SrRh5P2 (Immm)

The starting structure is a calculated one from the Alexandria database (agm005960594).

Method
Structure relaxed by r2SCAN in a DFT program. Relaxed separately: the hybrid HSE06, PBEsol and the machine-learned potential PET-OMat-S.

Computing times, on virtual CPUs of a shared AMD EPYC server
Method | k-points | One run
r2SCAN | 11×11×11 | 3 min on 1 CPU
PBEsol | 11×11×11 | 89 s on 1 CPU
r2SCAN (second run) | 11×11×11 | 1.9 min on 1 CPU
HSE06 | 9×9×9 | 82 s on 12 CPUs
PET-OMat-S | n/a | under 1 s on 1 CPU
PBEsol+DMFT (w2dynamics) | 10×10×10 | not given
One run is the wall time to compute the 8-atom cell from scratch, at fixed geometry with those k-points, plus any analysis of its bands, orbitals and charges, which differs between methods. DMFT's k-points and times are for primitive cells, which can have fewer atoms, and one run covers its bands and all the iterations of its loop.

The formation energy's elemental references include orthorhombic P. HSE06 tends to make a metal's bands too wide and its moments too large, so a GGA is often nearer to measurement. The density of states is a broadened average over interpolated bands, and can be 20% or more from the value at the Fermi level itself.

Structure
The crystal is orthorhombic (Immm). Its primitive cell in POSCAR format:
SrRh5P2
1.0
-1.9506 3.3655 4.8092
1.9506 -3.3655 4.8092
1.9506 3.3655 -4.8092
P Sr Rh
2 1 5
Direct
0.2653 0.7653 0.5
0.7347 0.2347 0.5
0 0 0
0.5 0 0.5
0.5426 0.3445 0.1981
0.4574 0.6555 0.8019
0.1464 0.3445 0.8019
0.8536 0.6555 0.1981

Properties
Property | r2SCAN | HSE06 | PBEsol | PET-OMat-S
Formation energy (eV/atom) | −0.773 | −0.902 | −0.735 | −0.704
Volume per atom (Å³) | 15.79 | 15.66 | 15.45 | 16.08
Bulk modulus (GPa) | 165 | n/a | 175 | 150
Density of states within 0.4 eV of E_F (states/eV per atom) | 0.54 | 0.32 | 0.60 | n/a
Shear modulus (GPa) | 62 | n/a | 71 | 60
Debye temperature from elasticity (K) | 355 | n/a | 378 | 350

It has no band gap in r2SCAN, and the states at the Fermi level are mainly Rh d. It has none in HSE06 either. Dynamical mean-field theory (PBEsol+DMFT in w2dynamics; U = 4.5 eV and J = 0.67 eV on Rh d; a static U of 2 eV on P p) describes the paramagnet at 600 K. Such results depend on U and J, and some true Mott insulators stay metals. The paramagnet is a Fermi liquid. It has a mass enhancement of 1.1 and no large unscreened d moment.

Stability
At 0 K, PBEsol finds no imaginary vibration at the zone centre.